Relaxed structures: Sr2MnPt3Si4

In Sr2MnPt3Si4, one Pt atom in 9 (4-fold site) was replaced by Co, Cu or Pd. All runs used one cell of 30 atoms, in which the atoms and the lattice relaxed.

Sr2MnPt3Si4 (C222), spin-polarized, relaxed in r2SCAN:
{"group": "C222", "cell": {"a": 6.02, "b": 6.044, "c": 10.137}, "sites": [["Mn", "2a", 0, 0, 0], ["Pt", "2b", 0, 0.5, 0], ["Pt", "4k", 0.25, 0.25, 0.619], ["Si", "2c", 0, 0.5, 0.5], ["Si", "2d", 0, 0, 0.5], ["Si", "4k", 0.25, 0.25, 0.8694], ["Sr", "4k", 0.25, 0.25, 0.2534]]}

Sr2MnPt3Si4 (C222), spin-polarized, relaxed in PBEsol:
{"group": "C222", "cell": {"a": 5.94, "b": 5.966, "c": 10.086}, "sites": [["Mn", "2a", 0, 0, 0], ["Pt", "2b", 0, 0.5, 0], ["Pt", "4k", 0.25, 0.25, 0.3775], ["Si", "2c", 0, 0.5, 0.5], ["Si", "2d", 0, 0, 0.5], ["Si", "4k", 0.25, 0.25, 0.1278], ["Sr", "4k", 0.25, 0.25, 0.7473]]}

Sr2MnPt3Si4 (C222), spin-polarized, relaxed in r2SCAN+rVV10:
{"group": "C222", "cell": {"a": 5.996, "b": 6.019, "c": 10.114}, "sites": [["Mn", "2a", 0, 0, 0], ["Pt", "2b", 0, 0.5, 0], ["Pt", "4k", 0.25, 0.25, 0.6197], ["Si", "2c", 0, 0.5, 0.5], ["Si", "2d", 0, 0, 0.5], ["Si", "4k", 0.25, 0.25, 0.869], ["Sr", "4k", 0.25, 0.25, 0.2533]]}

Sr2MnPt3Si4 (C222), spin-polarized, relaxed in HSE06:
{"group": "C222", "cell": {"a": 6.036, "b": 6.054, "c": 10.154}, "sites": [["Mn", "2a", 0, 0, 0], ["Pt", "2b", 0, 0.5, 0], ["Pt", "4k", 0.25, 0.25, 0.3828], ["Si", "2c", 0, 0.5, 0.5], ["Si", "2d", 0, 0, 0.5], ["Si", "4k", 0.25, 0.25, 0.1349], ["Sr", "4k", 0.25, 0.25, 0.7453]]}

Sr2MnPt3Si4 (C222), spin-polarized, relaxed in HSEsol:
{"group": "C222", "cell": {"a": 5.987, "b": 6.001, "c": 10.072}, "sites": [["Mn", "2a", 0, 0, 0], ["Pt", "2b", 0, 0.5, 0], ["Pt", "4k", 0.25, 0.25, 0.3818], ["Si", "2c", 0, 0.5, 0.5], ["Si", "2d", 0, 0, 0.5], ["Si", "4k", 0.25, 0.25, 0.1346], ["Sr", "4k", 0.25, 0.25, 0.7455]]}

Co substituting for Pt (4-fold site) in Sr2MnPt3Si4 (C222), 1 in 9, spin-polarized, relaxed in r2SCAN (doubtful):
{"group": "C222", "cell": {"a": 6.012, "b": 18.029, "c": 10.145}, "sites": [["Co", "2b", 0, 0.5, 0], ["Mn", "2a", 0, 0, 0], ["Mn", "4g", 0, 0.3331, 0], ["Pt", "4g", 0, 0.1667, 0], ["Pt", "4k", 0.25, 0.25, 0.3797], ["Pt", "8l", 0.2495, 0.4166, 0.6191], ["Si", "2c", 0, 0.5, 0.5], ["Si", "2d", 0, 0, 0.5], ["Si", "4h", 0, 0.1666, 0.5], ["Si", "4h", 0, 0.3332, 0.5], ["Si", "4k", 0.25, 0.25, 0.1302], ["Si", "8l", 0.2417, 0.4193, 0.8726], ["Sr", "4k", 0.25, 0.25, 0.7478], ["Sr", "8l", 0.2486, 0.083, 0.252]]}

Co substituting for Pt (4-fold site) in Sr2MnPt3Si4 (C222), 1 in 9, spin-polarized, relaxed in PBEsol (doubtful):
{"group": "C222", "cell": {"a": 5.907, "b": 17.661, "c": 10.101}, "sites": [["Co", "2b", 0, 0.5, 0], ["Mn", "2a", 0, 0, 0], ["Mn", "4g", 0, 0.333, 0], ["Pt", "4g", 0, 0.165, 0], ["Pt", "4k", 0.25, 0.25, 0.3761], ["Pt", "8l", 0.2492, 0.4169, 0.6241], ["Si", "2c", 0, 0.5, 0.5], ["Si", "2d", 0, 0, 0.5], ["Si", "4h", 0, 0.1664, 0.5], ["Si", "4h", 0, 0.3334, 0.5], ["Si", "4k", 0.25, 0.25, 0.1257], ["Si", "8l", 0.238, 0.4203, 0.8788], ["Sr", "4k", 0.25, 0.25, 0.75], ["Sr", "8l", 0.2483, 0.083, 0.2495]]}

Co substituting for Pt (4-fold site) in Sr2MnPt3Si4 (C222), 1 in 9, spin-polarized, relaxed in r2SCAN+rVV10 (doubtful):
{"group": "C222", "cell": {"a": 5.989, "b": 17.993, "c": 10.097}, "sites": [["Co", "2b", 0, 0.5, 0], ["Mn", "2a", 0, 0, 0], ["Mn", "4g", 0, 0.3339, 0], ["Pt", "4g", 0, 0.1643, 0], ["Pt", "4k", 0.25, 0.25, 0.3793], ["Pt", "8l", 0.2495, 0.4167, 0.62], ["Si", "2c", 0, 0.5, 0.5], ["Si", "2d", 0, 0, 0.5], ["Si", "4h", 0, 0.1669, 0.5], ["Si", "4h", 0, 0.3331, 0.5], ["Si", "4k", 0.25, 0.25, 0.129], ["Si", "8l", 0.2411, 0.4199, 0.8721], ["Sr", "4k", 0.25, 0.25, 0.7483], ["Sr", "8l", 0.2483, 0.0836, 0.2529]]}

Cu substituting for Pt (4-fold site) in Sr2MnPt3Si4 (C222), 1 in 9, spin-polarized, relaxed in r2SCAN:
{"group": "C222", "cell": {"a": 6.036, "b": 18.11, "c": 10.12}, "sites": [["Cu", "2b", 0, 0.5, 0], ["Mn", "2a", 0, 0, 0], ["Mn", "4g", 0, 0.3328, 0], ["Pt", "4g", 0, 0.1659, 0], ["Pt", "4k", 0.25, 0.25, 0.3812], ["Pt", "8l", 0.2495, 0.0833, 0.6187], ["Si", "2c", 0, 0.5, 0.5], ["Si", "2d", 0, 0, 0.5], ["Si", "4h", 0, 0.1666, 0.5], ["Si", "4h", 0, 0.3335, 0.5], ["Si", "4k", 0.25, 0.25, 0.1303], ["Si", "8l", 0.2497, 0.0834, 0.8695], ["Sr", "4k", 0.25, 0.25, 0.7468], ["Sr", "8l", 0.2487, 0.4169, 0.252]]}

Cu substituting for Pt (4-fold site) in Sr2MnPt3Si4 (C222), 1 in 9, spin-polarized, relaxed in PBEsol:
{"group": "C222", "cell": {"a": 5.959, "b": 17.901, "c": 10.018}, "sites": [["Cu", "2b", 0, 0.5, 0], ["Mn", "2a", 0, 0, 0], ["Mn", "4g", 0, 0.3319, 0], ["Pt", "4g", 0, 0.1653, 0], ["Pt", "4k", 0.25, 0.25, 0.3782], ["Pt", "8l", 0.2498, 0.0832, 0.6224], ["Si", "2c", 0, 0.5, 0.5], ["Si", "2d", 0, 0, 0.5], ["Si", "4h", 0, 0.1663, 0.5], ["Si", "4h", 0, 0.3337, 0.5], ["Si", "4k", 0.25, 0.25, 0.1266], ["Si", "8l", 0.2468, 0.4171, 0.8744], ["Sr", "4k", 0.25, 0.25, 0.7479], ["Sr", "8l", 0.2492, 0.4168, 0.2505]]}

Cu substituting for Pt (4-fold site) in Sr2MnPt3Si4 (C222), 1 in 9, spin-polarized, relaxed in r2SCAN+rVV10:
{"group": "C222", "cell": {"a": 6.012, "b": 18.041, "c": 10.092}, "sites": [["Cu", "2b", 0, 0.5, 0], ["Mn", "2a", 0, 0, 0], ["Mn", "4g", 0, 0.3326, 0], ["Pt", "4g", 0, 0.1659, 0], ["Pt", "4k", 0.25, 0.25, 0.3805], ["Pt", "8l", 0.2496, 0.0833, 0.6194], ["Si", "2c", 0, 0.5, 0.5], ["Si", "2d", 0, 0, 0.5], ["Si", "4h", 0, 0.1665, 0.5], ["Si", "4h", 0, 0.3335, 0.5], ["Si", "4k", 0.25, 0.25, 0.1307], ["Si", "8l", 0.2496, 0.4167, 0.8694], ["Sr", "4k", 0.25, 0.25, 0.747], ["Sr", "8l", 0.2488, 0.4169, 0.2518]]}

Cu substituting for Pt (4-fold site) in Sr2MnPt3Si4 (C222), 1 in 9, spin-polarized, relaxed in HSE06:
{"group": "C222", "cell": {"a": 6.059, "b": 18.145, "c": 10.155}, "sites": [["Cu", "2b", 0, 0.5, 0], ["Mn", "2a", 0, 0, 0], ["Mn", "4g", 0, 0.3331, 0], ["Pt", "4g", 0, 0.1677, 0], ["Pt", "4k", 0.25, 0.25, 0.3829], ["Pt", "8l", 0.2492, 0.0835, 0.6161], ["Si", "2c", 0, 0.5, 0.5], ["Si", "2d", 0, 0, 0.5], ["Si", "4h", 0, 0.1669, 0.5], ["Si", "4h", 0, 0.3331, 0.5], ["Si", "4k", 0.25, 0.25, 0.1357], ["Si", "8l", 0.2439, 0.0853, 0.8632], ["Sr", "4k", 0.25, 0.25, 0.745], ["Sr", "8l", 0.2477, 0.4172, 0.2533]]}

Cu substituting for Pt (4-fold site) in Sr2MnPt3Si4 (C222), 1 in 9, spin-polarized, relaxed in HSEsol:
{"group": "C222", "cell": {"a": 6.007, "b": 17.982, "c": 10.071}, "sites": [["Cu", "2b", 0, 0.5, 0], ["Mn", "2a", 0, 0, 0], ["Mn", "4g", 0, 0.3329, 0], ["Pt", "4g", 0, 0.1673, 0], ["Pt", "4k", 0.25, 0.25, 0.382], ["Pt", "8l", 0.2494, 0.0835, 0.6172], ["Si", "2c", 0, 0.5, 0.5], ["Si", "2d", 0, 0, 0.5], ["Si", "4h", 0, 0.1667, 0.5], ["Si", "4h", 0, 0.3332, 0.5], ["Si", "4k", 0.25, 0.25, 0.1352], ["Si", "8l", 0.2457, 0.0849, 0.8642], ["Sr", "4k", 0.25, 0.25, 0.7454], ["Sr", "8l", 0.248, 0.4172, 0.253]]}

Pd substituting for Pt (4-fold site) in Sr2MnPt3Si4 (C222), 1 in 9, spin-polarized, relaxed in r2SCAN:
{"group": "C222", "cell": {"a": 6.041, "b": 18.159, "c": 10.116}, "sites": [["Mn", "2a", 0, 0, 0], ["Mn", "4g", 0, 0.3324, 0], ["Pd", "2b", 0, 0.5, 0], ["Pt", "4g", 0, 0.1677, 0], ["Pt", "4k", 0.25, 0.25, 0.3824], ["Pt", "8l", 0.2495, 0.0831, 0.6192], ["Si", "2c", 0, 0.5, 0.5], ["Si", "2d", 0, 0, 0.5], ["Si", "4h", 0, 0.1662, 0.5], ["Si", "4h", 0, 0.3338, 0.5], ["Si", "4k", 0.25, 0.25, 0.1317], ["Si", "8l", 0.2469, 0.0847, 0.87], ["Sr", "4k", 0.25, 0.25, 0.7453], ["Sr", "8l", 0.2486, 0.4167, 0.2525]]}

Pd substituting for Pt (4-fold site) in Sr2MnPt3Si4 (C222), 1 in 9, spin-polarized, relaxed in PBEsol:
{"group": "C222", "cell": {"a": 5.963, "b": 17.893, "c": 10.043}, "sites": [["Mn", "2a", 0, 0, 0], ["Mn", "4g", 0, 0.3325, 0], ["Pd", "2b", 0, 0.5, 0], ["Pt", "4g", 0, 0.1671, 0], ["Pt", "4k", 0.25, 0.25, 0.3788], ["Pt", "8l", 0.2497, 0.0831, 0.6225], ["Si", "2c", 0, 0.5, 0.5], ["Si", "2d", 0, 0, 0.5], ["Si", "4h", 0, 0.1662, 0.5], ["Si", "4h", 0, 0.3337, 0.5], ["Si", "4k", 0.25, 0.25, 0.1279], ["Si", "8l", 0.2485, 0.084, 0.8738], ["Sr", "4k", 0.25, 0.25, 0.7468], ["Sr", "8l", 0.2492, 0.4167, 0.2514]]}

Pd substituting for Pt (4-fold site) in Sr2MnPt3Si4 (C222), 1 in 9, spin-polarized, relaxed in r2SCAN+rVV10:
{"group": "C222", "cell": {"a": 6.016, "b": 18.091, "c": 10.09}, "sites": [["Mn", "2a", 0, 0, 0], ["Mn", "4g", 0, 0.3323, 0], ["Pd", "2b", 0, 0.5, 0], ["Pt", "4g", 0, 0.1677, 0], ["Pt", "4k", 0.25, 0.25, 0.3818], ["Pt", "8l", 0.2495, 0.0831, 0.6198], ["Si", "2c", 0, 0.5, 0.5], ["Si", "2d", 0, 0, 0.5], ["Si", "4h", 0, 0.1662, 0.5], ["Si", "4h", 0, 0.3338, 0.5], ["Si", "4k", 0.25, 0.25, 0.1321], ["Si", "8l", 0.2471, 0.0846, 0.8696], ["Sr", "4k", 0.25, 0.25, 0.7454], ["Sr", "8l", 0.2486, 0.4167, 0.2524]]}

Pd substituting for Pt (4-fold site) in Sr2MnPt3Si4 (C222), 1 in 9, spin-polarized, relaxed in HSE06:
{"group": "C222", "cell": {"a": 6.065, "b": 18.148, "c": 10.145}, "sites": [["Mn", "2a", 0, 0, 0], ["Mn", "4g", 0, 0.3325, 0], ["Pd", "2b", 0, 0.5, 0], ["Pt", "4g", 0, 0.1684, 0], ["Pt", "4k", 0.25, 0.25, 0.3843], ["Pt", "8l", 0.2492, 0.0832, 0.6172], ["Si", "2c", 0, 0.5, 0.5], ["Si", "2d", 0, 0, 0.5], ["Si", "4h", 0, 0.1662, 0.5], ["Si", "4h", 0, 0.3338, 0.5], ["Si", "4k", 0.25, 0.25, 0.1369], ["Si", "8l", 0.2443, 0.0855, 0.8648], ["Sr", "4k", 0.25, 0.25, 0.7437], ["Sr", "8l", 0.2479, 0.4169, 0.2537]]}

Pd substituting for Pt (4-fold site) in Sr2MnPt3Si4 (C222), 1 in 9, spin-polarized, relaxed in HSEsol:
{"group": "C222", "cell": {"a": 6.013, "b": 17.997, "c": 10.062}, "sites": [["Mn", "2a", 0, 0, 0], ["Mn", "4g", 0, 0.3324, 0], ["Pd", "2b", 0, 0.5, 0], ["Pt", "4g", 0, 0.1683, 0], ["Pt", "4k", 0.25, 0.25, 0.3834], ["Pt", "8l", 0.2493, 0.0831, 0.6183], ["Si", "2c", 0, 0.5, 0.5], ["Si", "2d", 0, 0, 0.5], ["Si", "4h", 0, 0.1662, 0.5], ["Si", "4h", 0, 0.3339, 0.5], ["Si", "4k", 0.25, 0.25, 0.1365], ["Si", "8l", 0.2451, 0.0852, 0.8656], ["Sr", "4k", 0.25, 0.25, 0.7439], ["Sr", "8l", 0.2481, 0.4169, 0.2535]]}
